Computed properties of Ni5CuAl4 (P4/mmm)

The starting structure is a calculated one from the Alexandria database (agm003642677).

Our DFT code relaxed the cell in r2SCAN, with our DFT code's soft PAW datasets, plane waves to 500 eV, Gaussian smearing of 0.1 eV. A copy was also relaxed with PBEsol (our DFT code).

Computing times, on virtual CPUs of a shared AMD EPYC server
Method | k-points | One run
r2SCAN (our DFT code) | 10×10×2 | 49 s on 1 CPU
PBEsol (our DFT code) | 10×10×2 | 27 s on 1 CPU
SCAN (VASP) | 10×10×2 | not given
HSE06 (our DFT code) | 10×10×2 | 55 s on 4 CPUs
HSEsol (our DFT code) | 10×10×2 | 44 s on 4 CPUs
One run is the wall time to compute the 10-atom cell from scratch, at fixed geometry with those k-points, plus any analysis of its bands, orbitals and charges, which differs between methods.

The properties listed below are for a state with no moment on Ni. The resistivity is only the part that phonons cause in a perfect, ordered crystal, by the Boltzmann equation with harmonic phonons and no thermal expansion. In tests, half of 74 compounds measured 1.1 to 2 times r2SCAN's value, or 1.2 to 2.1 times PBEsol's, in part from their defects. A quarter measured more, carbides often several times as much, and a few about a third less than was computed. The mean over directions is the inverse of the mean conductivity, and is near a polycrystal's value.

The crystal is tetragonal (P4/mmm). Its primitive cell in POSCAR format:
Ni5CuAl4
1.0
2.8723 0 0
0 2.8723 0
0 0 13.9981
Al Ni Cu
4 5 1
Direct
0.5 0.5 0.1019
0.5 0.5 0.8981
0.5 0.5 0.3063
0.5 0.5 0.6937
0 0 0
0 0 0.2044
0 0 0.7956
0 0 0.402
0 0 0.598
0.5 0.5 0.5

At 0 K, r2SCAN finds no imaginary vibration in a supercell of 500 atoms.

Method | Formation energy (eV/atom) | Volume per atom (Å³) | Resistivity from phonons at 300 K (mean over directions), in μΩ cm | Bulk modulus (GPa)
r2SCAN | −0.546 | 11.55 | 6.53 | n/a
PBEsol | −0.549 | 11.52 | 6.67 | 178

It has no band gap in r2SCAN, and the states at the Fermi level are mainly Ni d. It has none in HSE06 or HSEsol either. The force field EAM has no result, as it relaxes the crystal to another structure.

A sample of this composition has been made, with a cell that fits Pm-3m (Zarhri, 2022).